Relaxed structures: YSc2AlN4

Biaxial strain was applied to YSc2AlN4 in the (001) plane. Positive strain is tensile. Indices refer to the conventional cell of the ordered crystal (Cm). The atoms and the rest of the lattice relaxed, so that the only stress is the imposed one.

YSc2AlN4 (Cm), relaxed in PBEsol (Quantum ESPRESSO):
{"group": "Cm", "cell": {"a": 10.511, "b": 3.158, "c": 5.558, "beta": 98.71}, "sites": [["Al", "2a", 0.0066, 0.5, 0.5193], ["N", "2a", 0.1203, 0, 0.3913], ["N", "2a", 0.1268, 0.5, 0.8509], ["N", "2a", 0.3614, 0, 0.1198], ["N", "2a", 0.3821, 0.5, 0.6045], ["Sc", "2a", 0.2506, 0, 0.7456], ["Sc", "2a", 0.2523, 0.5, 0.2619], ["Y", "2a", 0.4999, 0.5, 0.0066]]}

YSc2AlN4 (Cm), -1% biaxial strain in the (001) plane, relaxed in PBEsol (Quantum ESPRESSO):
{"group": "Cm", "cell": {"a": 10.41, "b": 3.133, "c": 5.606, "beta": 98.03}, "sites": [["Al", "2a", 0.0086, 0.5, 0.5252], ["N", "2a", 0.1197, 0, 0.3911], ["N", "2a", 0.1255, 0.5, 0.8472], ["N", "2a", 0.3583, 0, 0.113], ["N", "2a", 0.3827, 0.5, 0.6035], ["Sc", "2a", 0.2516, 0, 0.7457], ["Sc", "2a", 0.2529, 0.5, 0.2651], ["Y", "2a", 0.0006, 0, 0.0091]]}

YSc2AlN4 (Cm), +1% biaxial strain in the (001) plane, relaxed in PBEsol (Quantum ESPRESSO):
{"group": "Cm", "cell": {"a": 10.62, "b": 3.196, "c": 5.503, "beta": 99.71}, "sites": [["Al", "2a", 0.0014, 0.5, 0.5044], ["N", "2a", 0.1209, 0, 0.3919], ["N", "2a", 0.1294, 0.5, 0.8579], ["N", "2a", 0.368, 0, 0.1351], ["N", "2a", 0.3801, 0.5, 0.6068], ["Sc", "2a", 0.2489, 0, 0.7443], ["Sc", "2a", 0.2515, 0.5, 0.258], ["Y", "2a", 0.4998, 0.5, 0.0016]]}

YSc2AlN4 (Cm), +2% biaxial strain in the (001) plane, relaxed in PBEsol (Quantum ESPRESSO):
{"group": "Cm", "cell": {"a": 10.726, "b": 3.228, "c": 5.476, "beta": 100.11}, "sites": [["Al", "2a", 0.0001, 0.5, 0.5004], ["N", "2a", 0.1214, 0, 0.392], ["N", "2a", 0.1297, 0.5, 0.8601], ["N", "2a", 0.3701, 0, 0.1392], ["N", "2a", 0.3788, 0.5, 0.6078], ["Sc", "2a", 0.2483, 0, 0.744], ["Sc", "2a", 0.2516, 0.5, 0.2563], ["Y", "2a", 0.4999, 0.5, 0.0002]]}

YSc2AlN4 (Cm), +2% biaxial strain in the (001) plane, other dimensions held, relaxed in PBEsol (Quantum ESPRESSO):
{"group": "Cm", "cell": {"a": 10.725, "b": 3.228, "c": 5.542, "beta": 99.32}, "sites": [["Al", "2a", 0.0051, 0.5, 0.5154], ["N", "2a", 0.1218, 0, 0.3909], ["N", "2a", 0.127, 0.5, 0.8533], ["N", "2a", 0.3643, 0, 0.1245], ["N", "2a", 0.3812, 0.5, 0.6052], ["Sc", "2a", 0.2488, 0, 0.7459], ["Sc", "2a", 0.2527, 0.5, 0.2599], ["Y", "2a", 0.4992, 0.5, 0.005]]}
